Relaxed structures from a DFT study of Ni on Ga's site in Ga2O3 (R-3c)

They can include metastable forms and reference structures, such as a clean host or a free molecule. Learned potentials proposed many of the starting structures, and made any amorphous part.

A periodic cell (Ga31NiO48, charge +2, atomic moments summing to 0.9 μB), relaxed in r2SCAN:
80
Lattice="-4.9855 -8.6352 0 -9.971 0 0 -4.9855 -2.8784 -8.9624" pbc="T T T"
Ga -9.979 -8.653 -8.657
Ga -14.949 -8.638 -8.675
Ga -12.468 -4.304 -8.651
Ga -7.448 -4.33 -8.658
O -13.942 -10.088 -7.853
O -16.709 -8.783 -7.856
O -14.193 -7.045 -7.855
O -9.056 -10.155 -7.776
O -11.711 -8.772 -7.844
O -9.216 -7.082 -7.84
O -6.479 -5.769 -7.846
O -11.48 -5.749 -7.838
O -9.19 -4.451 -7.842
O -14.219 -4.365 -7.776
O -6.611 -2.784 -7.776
O -11.699 -2.738 -7.846
Ga -12.454 -7.195 -7.016
Ga -7.474 -7.199 -7.021
Ga -9.959 -2.887 -7.025
Ni -4.976 -2.889 -6.846
Ga -17.428 -10.082 -6.437
Ga -12.463 -10.06 -6.437
Ga -14.947 -5.771 -6.439
Ga -9.962 -5.767 -6.425
O -15.701 -10.211 -5.607
O -10.703 -10.243 -5.621
O -13.213 -8.509 -5.604
O -8.221 -8.522 -5.611
O -15.93 -7.2 -5.611
O -10.939 -7.209 -5.601
O -13.217 -5.895 -5.606
O -8.22 -5.886 -5.604
O -10.726 -4.193 -5.607
O -5.71 -4.159 -5.618
O -13.479 -2.882 -5.621
O -8.444 -2.876 -5.622
Ga -14.948 -8.636 -4.774
Ga -9.936 -8.624 -4.77
Ga -12.455 -4.355 -4.771
Ga -7.496 -4.308 -4.769
Ga -12.455 -7.214 -4.184
Ga -7.457 -7.192 -4.186
Ga -9.979 -2.879 -4.184
Ga -4.982 -2.882 -4.105
O -11.461 -8.661 -3.382
O -6.489 -8.637 -3.359
O -14.19 -7.333 -3.353
O -9.192 -7.329 -3.359
O -11.708 -5.641 -3.356
O -6.703 -5.61 -3.386
O -8.988 -4.307 -3.362
O -3.998 -4.334 -3.357
O -11.725 -3.014 -3.389
O -6.727 -3.004 -3.359
O -9.207 -1.317 -3.361
O -4.209 -1.308 -3.361
Ga -9.962 -5.758 -2.549
Ga -4.982 -5.771 -2.53
Ga -7.474 -1.435 -2.525
Ga -2.473 -1.448 -2.532
Ga -14.953 -8.635 -1.942
Ga -9.943 -8.647 -1.939
Ga -12.469 -4.337 -1.938
Ga -7.478 -4.299 -1.938
O -13.216 -8.762 -1.117
O -8.201 -8.769 -1.087
O -10.701 -7.079 -1.128
O -5.744 -7.073 -1.112
O -13.451 -5.783 -1.087
O -8.459 -5.74 -1.132
O -10.731 -4.465 -1.128
O -5.739 -4.452 -1.125
O -3.238 -2.76 -1.122
O -8.239 -2.728 -1.091
O -10.94 -1.448 -1.125
O -5.956 -1.439 -1.117
Ga -12.426 -7.212 -0.321
Ga -7.481 -7.164 -0.323
Ga -9.986 -2.898 -0.318
Ga -4.977 -2.885 -0.296

A periodic cell (Ga31NiO48, charge +2, atomic moments summing to 2.8 μB), relaxed in r2SCAN:
80
Lattice="-4.9855 -8.6352 0 -9.971 0 0 -4.9855 -2.8784 -8.9624" pbc="T T T"
Ga -14.954 -8.647 -8.664
Ga -10.002 -8.643 -8.668
Ga -12.437 -4.317 -8.681
Ga -7.476 -4.343 -8.664
O -14.199 -7.05 -7.853
O -9.102 -10.176 -7.777
O -13.961 -10.084 -7.844
O -16.722 -8.798 -7.845
O -11.719 -8.774 -7.832
O -9.22 -7.091 -7.838
O -11.481 -5.755 -7.842
O -6.472 -5.767 -7.844
O -9.206 -4.459 -7.839
O -14.19 -4.377 -7.786
O -6.668 -2.768 -7.831
O -11.716 -2.744 -7.838
Ga -12.457 -7.188 -7.012
Ga -7.483 -7.209 -7.017
Ga -9.96 -2.89 -7.016
Ni -5.001 -2.907 -6.925
Ga -17.418 -10.103 -6.403
Ga -12.471 -10.045 -6.418
Ga -14.953 -5.797 -6.43
Ga -9.968 -5.76 -6.42
O -5.715 -4.157 -5.665
O -15.69 -10.216 -5.595
O -10.732 -10.215 -5.581
O -13.223 -8.491 -5.598
O -8.237 -8.533 -5.624
O -15.939 -7.214 -5.607
O -10.951 -7.198 -5.597
O -13.224 -5.877 -5.611
O -8.219 -5.892 -5.609
O -10.721 -4.189 -5.594
O -13.443 -2.87 -5.564
O -8.434 -2.876 -5.623
Ga -14.951 -8.641 -4.763
Ga -9.957 -8.622 -4.772
Ga -12.452 -4.337 -4.758
Ga -7.498 -4.31 -4.774
Ga -12.46 -7.206 -4.178
Ga -7.466 -7.199 -4.184
Ga -9.976 -2.881 -4.175
Ga -4.968 -2.865 -4.142
O -11.476 -8.649 -3.361
O -6.493 -8.644 -3.353
O -9.2 -7.33 -3.367
O -6.703 -5.616 -3.396
O -8.986 -4.312 -3.359
O -4.008 -4.329 -3.354
O -6.716 -3.018 -3.369
O -9.207 -1.315 -3.351
O -4.217 -1.301 -3.352
O -14.195 -7.329 -3.35
O -11.714 -5.64 -3.348
O -11.706 -3.016 -3.347
Ga -9.962 -5.763 -2.546
Ga -4.986 -5.767 -2.534
Ga -7.471 -1.45 -2.539
Ga -2.483 -1.449 -2.531
Ga -9.948 -8.653 -1.946
Ga -14.954 -8.635 -1.942
Ga -12.475 -4.34 -1.936
Ga -7.478 -4.314 -1.947
O -13.22 -8.756 -1.1
O -8.21 -8.779 -1.098
O -10.693 -7.087 -1.124
O -5.75 -7.078 -1.105
O -13.455 -5.792 -1.077
O -8.459 -5.748 -1.129
O -10.741 -4.486 -1.118
O -5.743 -4.458 -1.127
O -3.238 -2.764 -1.113
O -8.239 -2.738 -1.101
O -10.921 -1.444 -1.084
O -5.96 -1.449 -1.125
Ga -12.407 -7.207 -0.326
Ga -7.497 -7.18 -0.313
Ga -9.981 -2.933 -0.333
Ga -4.981 -2.894 -0.295

A periodic cell (Ga31NiO48, charge +2, atomic moments summing to 4.6 μB), relaxed in r2SCAN:
80
Lattice="-4.9855 -8.6352 0 -9.971 0 0 -4.9855 -2.8784 -8.9624" pbc="T T T"
Ga -14.95 -8.642 -8.656
Ga -9.996 -8.62 -8.689
Ga -7.484 -4.367 -8.7
Ga -12.427 -4.312 -8.686
O -13.943 -10.086 -7.839
O -9.047 -10.114 -7.8
O -16.7 -8.787 -7.839
O -11.711 -8.789 -7.834
O -9.215 -7.081 -7.844
O -14.205 -7.048 -7.841
O -11.48 -5.757 -7.845
O -6.473 -5.76 -7.838
O -9.2 -4.456 -7.847
O -14.186 -4.389 -7.79
O -6.645 -2.797 -7.806
O -11.715 -2.738 -7.836
Ga -12.461 -7.189 -7.011
Ga -7.481 -7.209 -7.012
Ga -9.954 -2.891 -7.014
Ni -4.987 -2.891 -7.015
Ga -17.408 -10.093 -6.393
Ga -12.473 -10.036 -6.388
Ga -14.975 -5.787 -6.392
Ga -9.967 -5.766 -6.419
O -15.678 -10.218 -5.596
O -10.739 -10.213 -5.575
O -13.231 -8.484 -5.594
O -8.241 -8.534 -5.622
O -15.949 -7.223 -5.595
O -10.955 -7.204 -5.601
O -13.225 -5.876 -5.614
O -8.227 -5.904 -5.603
O -10.718 -4.191 -5.603
O -5.732 -4.205 -5.582
O -13.441 -2.874 -5.59
O -8.426 -2.888 -5.627
Ga -14.955 -8.643 -4.756
Ga -9.962 -8.63 -4.769
Ga -12.453 -4.33 -4.769
Ga -7.486 -4.33 -4.768
Ga -12.463 -7.201 -4.177
Ga -7.472 -7.204 -4.177
Ga -9.97 -2.886 -4.177
Ga -4.982 -2.886 -4.175
O -11.487 -8.642 -3.353
O -9.205 -7.336 -3.36
O -11.71 -5.639 -3.357
O -6.719 -5.636 -3.356
O -8.987 -4.317 -3.361
O -3.999 -4.325 -3.355
O -11.703 -3.016 -3.358
O -6.721 -3.018 -3.355
O -4.226 -1.314 -3.357
O -6.496 -8.649 -3.349
O -14.201 -7.328 -3.345
O -9.206 -1.315 -3.349
Ga -9.967 -5.764 -2.547
Ga -4.984 -5.759 -2.543
Ga -7.47 -1.451 -2.542
Ga -2.49 -1.455 -2.546
Ga -9.951 -8.653 -1.951
Ga -12.471 -4.337 -1.951
Ga -14.956 -8.643 -1.943
Ga -7.479 -4.306 -1.95
O -8.207 -8.774 -1.097
O -13.227 -8.744 -1.083
O -10.688 -7.083 -1.121
O -5.759 -7.095 -1.083
O -13.453 -5.783 -1.097
O -8.469 -5.73 -1.122
O -10.743 -4.482 -1.121
O -5.744 -4.458 -1.124
O -3.245 -2.764 -1.127
O -8.242 -2.733 -1.096
O -10.923 -1.45 -1.086
O -5.962 -1.443 -1.123
Ga -12.403 -7.184 -0.326
Ga -7.518 -7.16 -0.327
Ga -9.984 -2.939 -0.326
Ga -4.983 -2.888 -0.303

A periodic cell (Ga75NiO114, charge -1, atomic moments summing to 2 μB), relaxed in r2SCAN:
190
Lattice="7.4783 10.0743 4.4812 12.4638 -1.4392 -4.4812 -4.9855 11.5135 -4.4812" pbc="T T T"
O 8.242 8.442 -7.868
O 5.681 10.23 -7.868
O 8.51 11.553 -7.868
Ni 7.477 10.075 -6.989
Ga 7.481 7.232 -6.438
Ga 5.014 11.493 -6.438
Ga 9.937 11.499 -6.438
O 9.215 4.441 -5.599
O 6.499 5.763 -5.605
O 11.486 5.753 -5.603
O 4.22 7.061 -5.598
O 9.221 7.058 -5.598
O 6.703 8.738 -5.563
O 1.73 8.763 -5.603
O 11.715 8.759 -5.598
O 3.994 10.073 -5.598
O 9.022 10.072 -5.563
O 1.73 11.386 -5.599
O 6.707 11.413 -5.563
O 11.701 11.383 -5.605
O 4.232 13.078 -5.605
O 9.218 13.092 -5.598
O 6.497 14.402 -5.598
O 11.487 14.397 -5.599
O 9.215 15.707 -5.604
Ga 7.476 4.322 -4.784
Ga 12.461 4.312 -4.778
Ga -0.005 8.64 -4.778
Ga 4.982 8.633 -4.774
Ga 9.973 8.634 -4.773
Ga 12.46 12.949 -4.784
Ga 2.497 12.952 -4.784
Ga 7.477 12.956 -4.774
Ga 9.976 17.272 -4.777
Ga 12.473 1.426 -4.174
Ga 4.987 5.758 -4.192
Ga 9.97 5.757 -4.19
Ga -2.51 10.073 -4.173
Ga 2.492 10.074 -4.19
Ga 7.477 10.075 -4.239
Ga 12.461 10.076 -4.191
Ga 4.984 14.39 -4.192
Ga 9.97 14.392 -4.19
Ga 12.469 18.725 -4.173
O 8.435 0.015 -3.357
O 10.73 1.323 -3.363
O 8.231 3.013 -3.364
O 13.221 3.019 -3.362
O 5.964 4.317 -3.365
O 10.948 4.32 -3.361
O 3.248 5.628 -3.362
O 8.232 5.63 -3.364
O 13.219 5.632 -3.363
O 0.759 7.325 -3.363
O 10.729 7.323 -3.358
O -1.505 8.628 -3.362
O 3.468 8.635 -3.358
O 8.46 8.639 -3.353
O 13.443 8.635 -3.362
O 0.758 9.946 -3.36
O 5.743 9.941 -3.353
O -1.728 11.634 -3.363
O 3.25 11.644 -3.364
O 8.229 11.644 -3.353
O 13.22 11.643 -3.364
O 0.984 12.953 -3.365
O 10.95 12.951 -3.364
O -1.714 14.275 -3.357
O 3.248 14.264 -3.365
O 8.235 14.267 -3.358
O 13.217 14.259 -3.365
O 15.711 15.935 -3.356
O 5.741 15.961 -3.362
O 10.726 15.959 -3.36
O 8.455 17.268 -3.363
O 13.431 17.267 -3.363
O 10.716 18.577 -3.362
O 5.732 7.315 -3.345
O 10.74 9.943 -3.345
O 5.96 12.966 -3.345
Ga 4.982 2.881 -2.534
Ga 9.97 2.875 -2.536
Ga 14.959 2.874 -2.537
Ga -2.5 7.195 -2.537
Ga 2.493 7.197 -2.533
Ga 7.478 7.204 -2.543
Ga 12.462 7.197 -2.533
Ga -0.004 11.516 -2.535
Ga 4.991 11.51 -2.543
Ga 9.964 11.51 -2.543
Ga 14.955 11.511 -2.534
Ga 2.495 15.833 -2.534
Ga 7.477 15.83 -2.533
Ga 12.467 15.833 -2.535
Ga 9.972 20.155 -2.536
Ga 2.494 4.321 -1.95
Ga 7.478 4.321 -1.953
Ga 14.952 8.636 -1.95
Ga 2.494 12.951 -1.953
Ga 12.46 12.952 -1.953
Ga 4.986 17.267 -1.95
Ga 4.979 0.001 -1.942
Ga 12.464 4.319 -1.949
Ga 0 8.633 -1.949
Ga 4.987 8.636 -1.948
Ga 9.968 8.637 -1.948
Ga 17.45 12.948 -1.942
Ga 7.477 12.95 -1.948
Ga 0.003 17.274 -1.942
Ga 9.968 17.271 -1.949
O 4.223 1.572 -1.121
O 1.517 2.889 -1.138
O 6.498 2.88 -1.124
O -0.757 4.188 -1.122
O 4.232 4.194 -1.125
O 9.212 4.19 -1.122
O 1.736 5.888 -1.122
O 6.721 5.885 -1.122
O 11.706 5.886 -1.121
O 16.692 5.887 -1.122
O 4.003 7.197 -1.119
O 8.991 7.196 -1.121
O 13.974 7.196 -1.122
O 1.736 8.506 -1.121
O 6.722 8.505 -1.117
O 11.707 8.505 -1.119
O 16.68 8.506 -1.139
O 4.227 10.203 -1.121
O 9.214 10.204 -1.117
O 14.193 10.204 -1.125
O 1.514 11.515 -1.122
O 6.497 11.514 -1.117
O 11.483 11.515 -1.122
O 16.467 11.508 -1.121
O 4.228 12.823 -1.122
O 9.214 12.825 -1.121
O 14.197 12.824 -1.124
O 1.736 14.519 -1.124
O 6.722 14.522 -1.119
O 11.706 14.519 -1.122
O 4.007 15.826 -1.125
O 8.99 15.831 -1.121
O 1.741 17.143 -1.121
O 6.722 17.139 -1.122
O 4.234 18.828 -1.138
O 6.496 20.149 -1.122
Ga 2.478 1.443 -0.282
Ga 4.986 5.759 -0.294
Ga 9.971 5.757 -0.296
Ga 2.492 10.074 -0.296
Ga 7.477 10.075 -0.291
Ga 12.461 10.075 -0.294
Ga 17.452 10.06 -0.283
Ga 4.985 14.39 -0.294
Ga 9.97 14.392 -0.296
Ga 2.502 18.72 -0.282
Ga 4.987 2.879 0.294
Ga 2.491 7.195 0.295
Ga 7.478 7.196 0.292
Ga 12.465 7.196 0.295
Ga 4.984 11.514 0.292
Ga 9.97 11.514 0.292
Ga 14.954 11.516 0.294
Ga 2.491 15.829 0.294
Ga 7.476 15.833 0.295
O 5.746 4.45 1.12
O 3.474 5.758 1.119
O 8.458 5.754 1.114
O 5.741 7.068 1.119
O 10.729 7.068 1.116
O 3.247 8.763 1.116
O 8.233 8.763 1.117
O 13.218 8.766 1.119
O 5.963 10.076 1.117
O 10.95 10.074 1.118
O 3.246 11.386 1.115
O 8.236 11.385 1.117
O 13.214 11.388 1.119
O 5.741 13.083 1.119
O 10.728 13.084 1.115
O 3.472 14.386 1.119
O 8.456 14.394 1.116
O 5.741 15.701 1.119
Ga 4.986 8.639 1.951
Ga 9.967 8.635 1.951
Ga 7.479 12.951 1.951
Ga 7.477 10.075 2.547
O 6.492 8.635 3.352
O 9.217 9.94 3.352
O 6.723 11.648 3.352

A periodic cell (Ga75NiO114, charge +1), relaxed in r2SCAN:
190
Lattice="7.4783 10.0743 4.4812 12.4638 -1.4392 -4.4812 -4.9855 11.5135 -4.4812" pbc="T T T"
O 8.208 8.589 -7.781
O 5.827 10.185 -7.781
O 8.399 11.449 -7.781
Ni 7.478 10.075 -6.851
Ga 7.483 7.191 -6.447
Ga 4.978 11.512 -6.447
Ga 9.973 11.521 -6.446
O 9.213 4.452 -5.606
O 6.503 5.768 -5.605
O 11.482 5.756 -5.597
O 4.238 7.077 -5.604
O 9.206 7.067 -5.602
O 1.736 8.766 -5.597
O 6.744 8.801 -5.624
O 11.694 8.767 -5.604
O 4.009 10.082 -5.602
O 8.948 10.076 -5.624
O 6.741 11.347 -5.625
O 1.742 11.383 -5.606
O 11.695 11.383 -5.605
O 4.236 13.072 -5.605
O 9.218 13.074 -5.602
O 6.502 14.38 -5.604
O 11.48 14.388 -5.606
O 9.216 15.701 -5.597
Ga 7.477 4.317 -4.777
Ga 12.462 4.308 -4.775
Ga -0.008 8.641 -4.775
Ga 4.958 8.648 -4.771
Ga 9.973 8.605 -4.771
Ga 2.493 12.954 -4.777
Ga 7.503 12.97 -4.771
Ga 12.464 12.952 -4.777
Ga 9.98 17.274 -4.775
Ga 12.456 1.417 -4.176
Ga 9.971 5.746 -4.183
Ga 4.988 5.761 -4.189
Ga -2.509 10.092 -4.176
Ga 2.483 10.08 -4.183
Ga 12.459 10.075 -4.189
Ga 4.987 14.388 -4.189
Ga 9.98 14.398 -4.183
Ga 12.487 18.715 -4.175
Ga 7.478 10.074 -4.112
O 8.483 -0.023 -3.372
O 10.719 1.301 -3.362
O 8.235 3.003 -3.361
O 13.214 2.99 -3.356
O 5.966 4.322 -3.363
O 10.952 4.311 -3.359
O 3.253 5.631 -3.359
O 8.237 5.623 -3.359
O 13.218 5.621 -3.357
O 0.751 7.331 -3.357
O 5.757 7.346 -3.387
O 10.724 7.323 -3.359
O -1.526 8.649 -3.357
O 3.473 8.64 -3.36
O 8.458 8.627 -3.369
O 13.439 8.637 -3.359
O 0.75 9.948 -3.359
O 10.702 9.949 -3.388
O 5.735 9.95 -3.369
O 3.243 11.644 -3.359
O 8.241 11.647 -3.369
O 13.216 11.642 -3.362
O -1.742 11.655 -3.361
O 5.975 12.929 -3.387
O 0.975 12.955 -3.361
O 10.955 12.957 -3.359
O -1.769 14.253 -3.372
O 3.252 14.26 -3.363
O 8.238 14.261 -3.36
O 13.224 14.267 -3.361
O 5.742 15.955 -3.359
O 10.732 15.965 -3.359
O 15.721 15.994 -3.373
O 8.466 17.272 -3.357
O 13.456 17.269 -3.361
O 10.746 18.585 -3.356
Ga 4.99 2.879 -2.537
Ga 9.969 2.879 -2.535
Ga 14.95 2.884 -2.535
Ga -2.486 7.199 -2.535
Ga 2.49 7.195 -2.532
Ga 7.482 7.185 -2.528
Ga 12.466 7.194 -2.532
Ga 0.001 11.515 -2.534
Ga 4.974 11.516 -2.528
Ga 9.979 11.523 -2.529
Ga 14.954 11.517 -2.538
Ga 2.491 15.827 -2.538
Ga 7.479 15.834 -2.532
Ga 12.464 15.83 -2.534
Ga 9.97 20.141 -2.535
Ga 4.99 -0.003 -1.949
Ga 2.491 4.314 -1.939
Ga 7.478 4.314 -1.946
Ga 12.463 4.317 -1.944
Ga -0.001 8.636 -1.944
Ga 4.984 8.634 -1.939
Ga 9.973 8.635 -1.939
Ga 14.96 8.636 -1.939
Ga 2.489 12.954 -1.946
Ga 7.477 12.955 -1.939
Ga 12.466 12.955 -1.946
Ga 17.45 12.959 -1.949
Ga -0.006 17.268 -1.949
Ga 4.983 17.273 -1.939
Ga 9.972 17.271 -1.944
O 4.236 1.566 -1.123
O 1.507 2.86 -1.097
O 6.498 2.878 -1.12
O -0.759 4.178 -1.116
O 4.227 4.183 -1.117
O 9.217 4.184 -1.12
O 1.735 5.882 -1.117
O 6.72 5.887 -1.124
O 11.708 5.885 -1.116
O 16.703 5.889 -1.115
O 4.005 7.196 -1.121
O 8.991 7.196 -1.118
O 13.98 7.197 -1.117
O 1.736 8.505 -1.117
O 6.725 8.507 -1.127
O 11.708 8.506 -1.122
O 16.712 8.511 -1.098
O 4.228 10.203 -1.118
O 9.212 10.206 -1.127
O 14.205 10.204 -1.117
O 1.508 11.514 -1.119
O 6.497 11.511 -1.127
O 11.483 11.512 -1.124
O 16.467 11.521 -1.124
O 4.231 12.824 -1.124
O 9.215 12.824 -1.118
O 14.2 12.824 -1.12
O 1.735 14.521 -1.12
O 6.721 14.521 -1.122
O 11.71 14.525 -1.12
O 4.002 15.836 -1.117
O 8.991 15.832 -1.117
O 1.731 17.136 -1.124
O 6.719 17.144 -1.117
O 4.215 18.852 -1.098
O 6.49 20.156 -1.115
Ga 2.509 1.424 -0.316
Ga 4.983 5.754 -0.295
Ga 9.971 5.754 -0.289
Ga 2.49 10.075 -0.289
Ga 7.478 10.074 -0.291
Ga 12.467 10.074 -0.295
Ga 17.454 10.097 -0.316
Ga 4.984 14.395 -0.295
Ga 9.973 14.393 -0.289
Ga 2.471 18.703 -0.316
Ga 4.979 2.877 0.294
Ga 2.49 7.197 0.299
Ga 7.479 7.195 0.298
Ga 12.465 7.193 0.299
Ga 4.984 11.514 0.298
Ga 9.972 11.515 0.298
Ga 14.96 11.509 0.294
Ga 2.495 15.837 0.293
Ga 7.48 15.834 0.299
O 5.735 4.443 1.12
O 3.47 5.756 1.121
O 8.459 5.758 1.127
O 5.742 7.066 1.12
O 10.725 7.066 1.13
O 3.249 8.767 1.13
O 8.233 8.766 1.125
O 13.222 8.764 1.121
O 5.967 10.075 1.125
O 10.952 10.076 1.12
O 3.25 11.384 1.127
O 8.234 11.384 1.125
O 13.227 11.382 1.12
O 5.74 13.083 1.12
O 10.726 13.082 1.127
O 3.472 14.399 1.119
O 8.46 14.39 1.129
O 5.742 15.705 1.121
Ga 4.988 8.633 1.948
Ga 9.971 8.639 1.948
Ga 7.474 12.951 1.948
Ga 7.478 10.074 2.539
O 6.5 8.638 3.367
O 9.212 9.945 3.367
O 6.722 11.64 3.366

A periodic cell (Ga75NiO114, charge +3), relaxed in r2SCAN:
190
Lattice="7.4783 10.0743 4.4812 12.4638 -1.4392 -4.4812 -4.9855 11.5135 -4.4812" pbc="T T T"
O 5.791 10.235 -7.748
O 8.346 11.513 -7.732
O 8.631 8.915 -7.295
Ni 7.366 10.208 -6.804
Ga 10.046 11.613 -6.603
Ga 4.916 11.554 -6.438
Ga 7.457 7.161 -6.336
O 9.059 9.702 -6.128
O 9.201 4.458 -5.614
O 6.486 5.749 -5.587
O 11.476 5.774 -5.601
O 9.198 7.041 -5.57
O 4.248 7.075 -5.624
O 1.759 8.765 -5.613
O 11.69 8.764 -5.616
O 6.728 8.855 -5.585
O 4.001 10.095 -5.595
O 1.751 11.394 -5.613
O 6.695 11.368 -5.565
O 11.669 11.385 -5.635
O 9.228 13.041 -5.627
O 4.225 13.103 -5.591
O 6.508 14.388 -5.601
O 11.475 14.382 -5.627
O 9.222 15.698 -5.6
Ga 7.473 4.299 -4.767
Ga 12.465 4.326 -4.784
Ga 0.04 8.623 -4.79
Ga 4.911 8.642 -4.759
Ga 2.488 12.969 -4.77
Ga 7.52 12.988 -4.774
Ga 12.464 12.954 -4.789
Ga 9.996 17.28 -4.785
Ga 10.048 8.498 -4.683
Ga -2.329 10.133 -4.281
Ga 12.441 1.454 -4.186
Ga 9.964 5.703 -4.174
Ga 4.975 5.759 -4.182
Ga 2.484 10.095 -4.186
Ga 12.459 10.08 -4.198
Ga 4.998 14.398 -4.182
Ga 9.997 14.405 -4.195
Ga 12.502 18.731 -4.173
Ga 7.355 10.045 -3.97
O -1.655 11.732 -3.467
O 8.475 -0.013 -3.378
O 10.71 1.317 -3.355
O 8.233 3.009 -3.365
O 13.216 3.013 -3.364
O 5.97 4.331 -3.367
O 10.959 4.306 -3.358
O 3.244 5.641 -3.37
O 8.229 5.625 -3.357
O 13.219 5.629 -3.357
O 0.748 7.336 -3.364
O 5.751 7.357 -3.393
O 3.455 8.641 -3.358
O 8.452 8.633 -3.409
O 13.432 8.643 -3.363
O -1.515 8.671 -3.365
O 10.685 9.934 -3.428
O 0.751 9.957 -3.372
O 8.267 11.589 -3.446
O 3.23 11.661 -3.352
O 13.206 11.652 -3.381
O 5.987 12.927 -3.38
O 0.982 12.987 -3.37
O 10.956 12.957 -3.378
O 8.254 14.244 -3.369
O -1.768 14.311 -3.446
O 3.265 14.273 -3.356
O 13.228 14.292 -3.367
O 5.749 15.964 -3.355
O 10.76 15.975 -3.378
O 15.717 16.072 -3.364
O 8.481 17.27 -3.365
O 10.765 18.588 -3.362
O 10.718 7.284 -3.321
O 5.648 9.96 -3.321
O 13.561 17.351 -3.325
Ga 4.991 2.893 -2.572
Ga 14.946 2.923 -2.552
Ga 9.966 2.89 -2.532
Ga -2.478 7.215 -2.538
Ga 2.484 7.199 -2.534
Ga 7.469 7.179 -2.521
Ga 12.483 7.196 -2.519
Ga 0.033 11.534 -2.546
Ga 9.982 11.516 -2.548
Ga 14.945 11.527 -2.546
Ga 4.942 11.554 -2.496
Ga 2.494 15.828 -2.548
Ga 7.488 15.833 -2.541
Ga 12.479 15.847 -2.538
Ga 9.972 20.139 -2.544
Ga 5.022 0.01 -1.989
Ga 2.493 4.333 -1.957
Ga 0.012 8.642 -1.955
Ga 12.457 12.966 -1.956
Ga 17.451 12.971 -1.953
Ga -0.023 17.266 -1.977
Ga 9.979 17.264 -1.959
Ga 7.483 4.321 -1.942
Ga 12.463 4.327 -1.943
Ga 4.961 8.648 -1.913
Ga 9.976 8.633 -1.905
Ga 14.973 8.643 -1.938
Ga 2.487 12.973 -1.942
Ga 7.468 12.969 -1.937
Ga 4.993 17.286 -1.937
O 4.269 1.588 -1.179
O 11.477 11.507 -1.151
O 6.538 20.142 -1.17
O 1.502 2.877 -1.116
O 6.505 2.888 -1.131
O -0.756 4.193 -1.123
O 4.231 4.2 -1.142
O 9.221 4.196 -1.117
O 1.735 5.895 -1.125
O 6.722 5.898 -1.121
O 11.716 5.893 -1.106
O 16.739 5.896 -1.106
O 4.002 7.205 -1.12
O 8.985 7.202 -1.117
O 13.994 7.203 -1.118
O 1.737 8.519 -1.116
O 6.724 8.523 -1.137
O 11.713 8.511 -1.125
O 16.74 8.514 -1.09
O 4.22 10.222 -1.093
O 9.204 10.202 -1.142
O 14.213 10.209 -1.13
O 1.495 11.528 -1.123
O 6.504 11.515 -1.132
O 16.464 11.537 -1.131
O 4.226 12.841 -1.113
O 9.208 12.815 -1.147
O 14.191 12.826 -1.134
O 1.735 14.53 -1.121
O 6.716 14.533 -1.128
O 11.704 14.532 -1.13
O 8.991 15.833 -1.132
O 3.995 15.866 -1.099
O 1.703 17.102 -1.135
O 6.725 17.151 -1.121
O 4.22 18.892 -1.051
Ga 2.549 1.466 -0.425
Ga 2.455 18.616 -0.397
Ga 4.982 5.765 -0.31
Ga 9.976 5.758 -0.287
Ga 2.481 10.09 -0.282
Ga 7.477 10.083 -0.283
Ga 12.476 10.082 -0.318
Ga 17.451 10.128 -0.323
Ga 4.984 14.411 -0.295
Ga 9.968 14.393 -0.309
Ga 5.007 2.906 0.256
Ga 2.485 7.217 0.292
Ga 7.477 7.201 0.294
Ga 12.474 7.191 0.3
Ga 4.981 11.52 0.314
Ga 9.972 11.522 0.275
Ga 14.961 11.517 0.28
Ga 2.499 15.836 0.306
Ga 7.48 15.835 0.293
O 5.742 4.463 1.103
O 3.476 5.782 1.112
O 8.463 5.779 1.147
O 5.752 7.085 1.132
O 10.725 7.07 1.129
O 3.248 8.777 1.138
O 8.234 8.769 1.13
O 13.231 8.768 1.102
O 5.973 10.078 1.141
O 10.953 10.087 1.104
O 3.246 11.393 1.133
O 8.241 11.387 1.125
O 13.227 11.39 1.091
O 5.74 13.092 1.117
O 10.72 13.09 1.104
O 3.473 14.411 1.121
O 8.461 14.394 1.113
O 5.74 15.72 1.116
Ga 4.984 8.641 1.948
Ga 9.979 8.653 1.9
Ga 7.473 12.964 1.936
Ga 7.483 10.09 2.538
O 6.568 8.656 3.443
O 9.221 9.953 3.386
O 6.727 11.649 3.374
